Computed properties of Nb2CoRh5 (I4/mmm)

This crystal was derived from NbRh3 (Pm-3m) by replacing 16.7% of the Rh by Co in an ordered pattern.

Our DFT code relaxed the cell in r2SCAN, with our DFT code's soft PAW datasets, plane waves to 500 eV, Gaussian smearing of 0.1 eV. A copy was also relaxed with the hybrid HSE06 (our DFT code) and PBEsol (our DFT code).

Computing times, on virtual CPUs of a shared Intel Xeon server
Method | k-points | One run
r2SCAN (our DFT code) | 10×10×10 | 3.5 min on 1 CPU
PBEsol (our DFT code) | 10×10×10 | 2.4 min on 1 CPU
HSE06 (our DFT code) | 8×8×8 | 2.7 min on 8 CPUs
RPA@r2SCAN (VASP) | n/a | not given
One run is the wall time to compute the 8-atom cell from scratch, at fixed geometry with those k-points, plus any analysis of its bands, orbitals and charges, which differs between methods. The RPA's time for a cell covers about twenty starts of its program, on the primitive cell and several k-meshes, which count as one run.

The properties listed below are for a state with no moment on Co. HSE06 tends to make a metal's bands too wide and its moments too large, so a GGA is often nearer to measurement. The density of states is a broadened average over interpolated bands, and can be 20% or more from the value at the Fermi level itself.

{"space_group": "I4/mmm (No. 139)", "abc_angstrom": [5.429, 5.429, 7.629], "angles": [90, 90, 90], "sites": [["Nb", "4c", 0, 0.5, 0], ["Co", "2b", 0, 0, 0.5], ["Rh", "2a", 0, 0, 0], ["Rh", "8f", 0.25, 0.25, 0.25]]}

At 0 K, r2SCAN finds no imaginary vibration at the zone centre. Its r2SCAN energy of mixing from NbRh3 and NbCo3 in the Pm-3m structure is +21 meV/atom. The RPA's numerical error is about 5 meV per atom in a crystal with a clear gap and 15 in one without, or at times three times that, so it doesn't resolve smaller differences. Its formation energies count from magnetic elements whose own energies can be 0.1 to 0.2 eV per atom off. In RPA@r2SCAN (VASP), at the r2SCAN geometry, this crystal's formation energy from the elements is −0.473 eV/atom, and its energy of mixing from NbRh3 and NbCo3 in the Pm-3m structure is −1.5 meV/atom.

Formation energy (eV/atom): r2SCAN gives −0.459, HSE06 gives −0.523, PBEsol gives −0.471
Volume per atom (Å³): r2SCAN gives 14.05, HSE06 gives 13.83, PBEsol gives 13.83
Bulk modulus (GPa): PBEsol gives 278
Density of states within 0.4 eV of E_F (states/eV per atom): r2SCAN gives 0.65, HSE06 gives 0.40, PBEsol gives 0.71
Shear modulus (GPa): PBEsol gives 162
Debye temperature from elasticity (K): PBEsol gives 520

It has no band gap in r2SCAN, and the states at the Fermi level are mainly Rh d and Co d. It has none in HSE06 either.